Crystal record: ZrAuCd2 (P4/mmm)

This crystal was modelled from ZrAgIn2 (P4/mmm) by replacing Ag by Au, then replacing In by Cd.

Structure relaxed by r2SCAN in our DFT code. Relaxed separately: the hybrid HSE06 (our DFT code), PBEsol (our DFT code) and the machine-learned potential PET-OMat-S.

Computing times, on virtual CPUs of a shared AMD EPYC server
Method | k-points | One run
r2SCAN (our DFT code) | 8×8×9 | 35 s on 1 CPU
r2SCAN (GPAW) | 8×8×9 | not given
PBEsol (our DFT code) | 8×8×9 | 22 s on 1 CPU
OFR2 (VASP) | 8×8×9 | not given
SCAN (VASP) | 8×8×9 | not given
HSE06 (our DFT code) | 7×7×7 | 30 s on 4 CPUs
PET-OMat-S | n/a | under 1 s on 1 CPU
One run is the wall time to compute the 4-atom cell from scratch, at fixed geometry with those k-points, plus any analysis of its bands, orbitals and charges, which differs between methods.

The Fermi velocity is from interpolated bands, which at times puts it 10 to 20% too low. HSE06 tends to make a metal's bands too wide and its moments too large, so a GGA is often nearer to measurement. The density of states is a broadened average over interpolated bands, and can be 20% or more from the value at the Fermi level itself.

data_ZrAuCd2
_symmetry_space_group_name_H-M 'P4/mmm'
_symmetry_Int_Tables_number 123
_cell_length_a 4.196
_cell_length_b 4.196
_cell_length_c 4.59
_cell_angle_alpha 90
_cell_angle_beta 90
_cell_angle_gamma 90
loop_
_atom_site_label
_atom_site_fract_x
_atom_site_fract_y
_atom_site_fract_z
Zr1 0 0 0
Au1 0.5 0.5 0
Cd1 0 0.5 0.5

Property | Method and value
Formation energy (eV/atom) | r2SCAN gives −0.231, HSE06 gives −0.195, PBEsol gives −0.225, PET-OMat-S gives −0.219
Volume per atom (Å³) | r2SCAN gives 20.20, HSE06 gives 20.35, PBEsol gives 19.63, PET-OMat-S gives 20.68
Bulk modulus (GPa) | HSE06 gives 100, PBEsol gives 110, PET-OMat-S gives 94
Density of states at E_F (states/eV per atom) | r2SCAN gives 0.76, HSE06 gives 0.61, PBEsol gives 0.82
Highest phonon at Γ (cm⁻¹) | r2SCAN gives 189, HSE06 gives 190, PBEsol gives 192, PET-OMat-S gives 178
Mean Fermi velocity (10⁵ m/s) | r2SCAN gives 4.7, HSE06 gives 5.6, PBEsol gives 4.4

It has no band gap in r2SCAN. It has none in HSE06 either.

At 0 K, r2SCAN finds no imaginary vibration at the zone centre, though PET-OMat-S finds it unstable, with imaginary vibration in a supercell of 32 atoms (down to 32i cm⁻¹).